Relaxed structures: ZrTiN2O

One point defect at a time was put into ZrTiN2O: N vacancy (site 1 of 2); N vacancy (site 2 of 2); Ti-on-Zr antisite. The perfect cell has 30 atoms. Its lattice was held, and the atoms relaxed.

A neutral N vacancy (site 1 of 2) in ZrTiN2O (Cc), 30-atom cell, spin-polarized, relaxed in PBE:
29
Lattice="-3.1478 0 4.8175 5.9406 0 4.7417 -4.5442 8.1227 0.0379" pbc="T T T"
O -3.882 5.773 1.084
N -2.115 3.435 1.22
N -0.644 0.256 1.343
Zr -2.523 6.893 2.124
Ti -0.917 4.125 2.775
Ti -5.559 6.906 2.792
O -0.956 2.309 3.509
N 0.809 4.761 3.545
O -0.997 7.67 3.563
N 2.304 2.429 3.694
N -2.184 5.172 3.671
N -3.802 7.421 3.705
N -6.793 7.886 3.764
Zr -3.913 3.978 4.41
Zr 0.641 6.655 4.418
Zr 0.548 1.25 4.471
Ti -2.334 6.752 5.002
Ti 2.05 3.9 5.09
Ti -2.578 1.24 5.162
O 2.027 0.37 5.891
O -2.491 3.084 5.904
N -0.782 0.665 6.049
N -0.742 6.095 6.013
N 0.785 2.949 6.095
Zr 3.538 1.484 6.797
Zr -0.985 4.183 6.799
Ti 0.403 1.483 7.526
O 0.476 5.013 8.267
N 2.191 2.034 8.391

A neutral N vacancy (site 2 of 2) in ZrTiN2O (Cc), 30-atom cell, relaxed in PBE:
29
Lattice="-3.1478 0 4.8175 5.9406 0 4.7417 -4.5442 8.1227 0.0379" pbc="T T T"
O -3.923 5.811 1.166
N -2.168 3.379 1.25
N -0.578 0.221 1.404
Zr -2.315 6.841 1.959
Ti -0.998 4.223 2.739
O -0.936 2.349 3.508
O -0.946 7.696 3.481
N 0.782 4.761 3.615
N 2.319 2.495 3.681
N -2.292 5.237 3.679
N -6.74 7.86 3.775
Zr 0.62 6.688 4.408
Zr 0.593 1.37 4.487
Zr -3.963 3.964 4.467
Ti 2.013 3.952 5.123
Ti -2.46 6.622 5.147
Ti -2.537 1.219 5.169
O 2.082 0.377 5.786
O -2.49 3.093 5.887
N -0.744 0.674 6.018
N -0.776 6.075 6.023
N 0.758 2.923 6.084
N -3.8 5.679 6.09
Zr 3.548 1.448 6.829
Zr -1 4.1 6.875
Ti 0.347 6.833 7.432
Ti 0.406 1.465 7.537
O 0.478 5.037 8.277
N 2.187 2 8.411

A neutral Ti-on-Zr antisite in ZrTiN2O (Cc), 30-atom cell, relaxed in PBE:
30
Lattice="-3.1478 0 4.8175 5.9406 0 4.7417 -4.5442 8.1227 0.0379" pbc="T T T"
O -3.885 5.787 1.111
N -0.611 0.242 1.292
N -2.154 3.371 1.268
Zr -2.403 6.87 2.053
Ti -0.981 4.174 2.776
Ti -5.519 6.915 2.783
O -0.804 2.237 3.514
O -0.915 7.741 3.468
N 0.79 4.728 3.623
N 2.3 2.424 3.702
N -2.232 5.191 3.722
N -3.742 7.596 3.659
N -6.784 7.856 3.742
Zr 0.573 6.669 4.426
Ti 0.549 1.196 4.488
Zr -3.977 3.96 4.476
Ti -2.512 1.221 5.132
Ti 1.956 3.873 5.106
Ti -2.554 6.672 5.171
O 2.042 0.429 5.824
N -0.704 0.65 5.943
O -2.471 3.093 5.863
N -0.793 6.114 6.03
N 0.718 2.956 6.114
N -3.786 5.675 6.153
Zr 3.564 1.438 6.785
Zr -1.012 4.169 6.838
Ti 0.417 1.493 7.524
O 0.493 5.052 8.251
N 2.223 2.047 8.38
